Relaxed structures: In6P5As

In In6P5As, one P atom in 10 (site 2 of 3) was replaced by C, S or Sb. All runs used one cell of 24 atoms, in which the atoms and the lattice relaxed.

In6P5As (P-4m2), relaxed in HISS:
{"group": "P-4m2", "cell": {"a": 4.168, "c": 17.693}, "sites": [["As", "1c", 0.5, 0.5, 0.5], ["In", "2g", 0, 0.5, 0.0824], ["In", "2g", 0, 0.5, 0.4121], ["In", "2g", 0, 0.5, 0.7529], ["P", "1a", 0, 0, 0], ["P", "2e", 0, 0, 0.3296], ["P", "2f", 0.5, 0.5, 0.1647]]}

C substituting for P (site 2 of 3) in In6P5As (P-4m2), 1 in 10, relaxed in r2SCAN:
{"group": "I-42m", "cell": {"a": 5.867, "c": 35.237}, "sites": [["As", "4d", 0, 0.5, 0.25], ["C", "2a", 0, 0, 0], ["In", "8i", 0.224, 0.224, 0.9652], ["In", "8i", 0.2447, 0.2447, 0.6197], ["In", "8i", 0.2467, 0.2467, 0.7954], ["P", "2b", 0, 0, 0.5], ["P", "4e", 0, 0, 0.1615], ["P", "4e", 0, 0, 0.3363], ["P", "8h", 0, 0.5, 0.0781]]}

C substituting for P (site 2 of 3) in In6P5As (P-4m2), 1 in 10, relaxed in PBEsol:
{"group": "I-42m", "cell": {"a": 5.838, "c": 35.071}, "sites": [["As", "4d", 0, 0.5, 0.25], ["C", "2a", 0, 0, 0], ["In", "8i", 0.2238, 0.2238, 0.9653], ["In", "8i", 0.2444, 0.2444, 0.6195], ["In", "8i", 0.2463, 0.2463, 0.7955], ["P", "2b", 0, 0, 0.5], ["P", "4e", 0, 0, 0.1612], ["P", "4e", 0, 0, 0.3364], ["P", "8h", 0, 0.5, 0.078]]}

S substituting for P (site 2 of 3) in In6P5As (P-4m2), 1 in 10, relaxed in r2SCAN:
{"group": "I-42m", "cell": {"a": 5.971, "c": 35.732}, "sites": [["As", "4d", 0, 0.5, 0.25], ["In", "8i", 0.2441, 0.2441, 0.4575], ["In", "8i", 0.2496, 0.2496, 0.2937], ["In", "8i", 0.2497, 0.2497, 0.1243], ["P", "2b", 0, 0, 0.5], ["P", "4e", 0, 0, 0.1651], ["P", "4e", 0, 0, 0.3351], ["P", "8h", 0, 0.5, 0.0827], ["S", "2a", 0, 0, 0]]}

S substituting for P (site 2 of 3) in In6P5As (P-4m2), 1 in 10, relaxed in PBEsol:
{"group": "I-42m", "cell": {"a": 5.943, "c": 35.562}, "sites": [["As", "4d", 0, 0.5, 0.25], ["In", "8i", 0.2443, 0.2443, 0.4576], ["In", "8i", 0.2498, 0.2498, 0.2939], ["In", "8i", 0.2499, 0.2499, 0.1242], ["P", "2b", 0, 0, 0.5], ["P", "4e", 0, 0, 0.165], ["P", "4e", 0, 0, 0.3352], ["P", "8h", 0, 0.5, 0.0827], ["S", "2a", 0, 0, 0]]}

Sb substituting for P (site 2 of 3) in In6P5As (P-4m2), 1 in 10, relaxed in r2SCAN:
{"group": "I-42m", "cell": {"a": 5.996, "c": 35.921}, "sites": [["As", "4d", 0, 0.5, 0.25], ["In", "8i", 0.2356, 0.2356, 0.4553], ["In", "8i", 0.2455, 0.2455, 0.1258], ["In", "8i", 0.2472, 0.2472, 0.2932], ["P", "2b", 0, 0, 0.5], ["P", "4e", 0, 0, 0.1673], ["P", "4e", 0, 0, 0.3347], ["P", "8h", 0, 0.5, 0.0853], ["Sb", "2a", 0, 0, 0]]}

Sb substituting for P (site 2 of 3) in In6P5As (P-4m2), 1 in 10, relaxed in PBEsol:
{"group": "I-42m", "cell": {"a": 5.968, "c": 35.742}, "sites": [["As", "4d", 0, 0.5, 0.25], ["In", "8i", 0.2354, 0.2354, 0.4553], ["In", "8i", 0.2452, 0.2452, 0.1258], ["In", "8i", 0.2469, 0.2469, 0.2933], ["P", "2b", 0, 0, 0.5], ["P", "4e", 0, 0, 0.1673], ["P", "4e", 0, 0, 0.3349], ["P", "8h", 0, 0.5, 0.0853], ["Sb", "2a", 0, 0, 0]]}

Sb substituting for P (site 2 of 3) in In6P5As (P-4m2), 1 in 10, relaxed in HISS:
{"group": "I-42m", "cell": {"a": 5.948, "c": 35.674}, "sites": [["As", "4d", 0, 0.5, 0.25], ["In", "8i", 0.2358, 0.2358, 0.4553], ["In", "8i", 0.2458, 0.2458, 0.1258], ["In", "8i", 0.2476, 0.2476, 0.2932], ["P", "2b", 0, 0, 0.5], ["P", "4e", 0, 0, 0.1672], ["P", "4e", 0, 0, 0.3346], ["P", "8h", 0, 0.5, 0.0852], ["Sb", "2a", 0, 0, 0]]}
